Computed properties of PbHg2ZnTe4 (Aem2)

This crystal was built from CdHg2ZnTe4 (Pmm2; itself made from MgCdTe2 by substitution) by replacing Cd by Pb, then rearranging the Pb and Hg atoms into a pattern of space group Aem2.

Structure relaxed by PBEsol in the program VASP. Also run on that structure: the hybrid HSE06@PBE (GPAW). Relaxed separately: the machine-learned potential MACE-MPA-0.

Computing times, on virtual CPUs of a shared server
Method | k-points | One run
PBEsol (VASP) | 4×4×3 | not given
HSE06@PBE (GPAW) | 3×3×2 | 21 min on 8 CPUs
MACE-MPA-0 | n/a | under 1 s on 1 CPU
One run is the wall time to compute the 16-atom cell from scratch, at fixed geometry with those k-points, plus any analysis of its bands, orbitals and charges, which differs between methods.

The HSE06@PBE k-mesh misses a band edge, which was reached by a step of 0.34 eV along the PBEsol bands. Spin-orbit coupling is left out of the properties listed below, though the crystal holds Hg, Pb and Te.

The crystal is orthorhombic (Aem2). Its primitive cell in POSCAR format:
PbHg2ZnTe4
1.0
-4.6197 0 -6.6557
4.6197 0 -6.6557
0 -9.2332 0
Zn Hg Te Pb
2 4 8 2
Direct
0.9965 0.9965 0.5
0.4965 0.4965 0.5
0.0036 0.0036 0
0.5036 0.5036 0
0.9996 0.4996 0.7342
0.4996 0.9996 0.2658
0.3751 0.8751 0.0159
0.8751 0.3751 0.9841
0.9064 0.8706 0.7399
0.3706 0.4064 0.7399
0.3484 0.8484 0.4797
0.8484 0.3484 0.5203
0.8706 0.9064 0.2601
0.4064 0.3706 0.2601
0.4998 0.9998 0.7364
0.9998 0.4998 0.2636

At 0 K, MACE-MPA-0 finds no imaginary vibration in a supercell of 64 atoms. In PBEsol another ordering, of space group P1, lies 31 meV/atom lower.

Band gap (eV): PBEsol gives 0.38, HSE06@PBE gives 0.91
Formation energy (eV/atom): PBEsol gives −0.153, MACE-MPA-0 gives −0.239
Volume per atom (Å³): PBEsol gives 35.49, MACE-MPA-0 gives 38.20
Bulk modulus (GPa): MACE-MPA-0 gives 32

In PBEsol the gap is indirect; the valence edge is mainly Te p.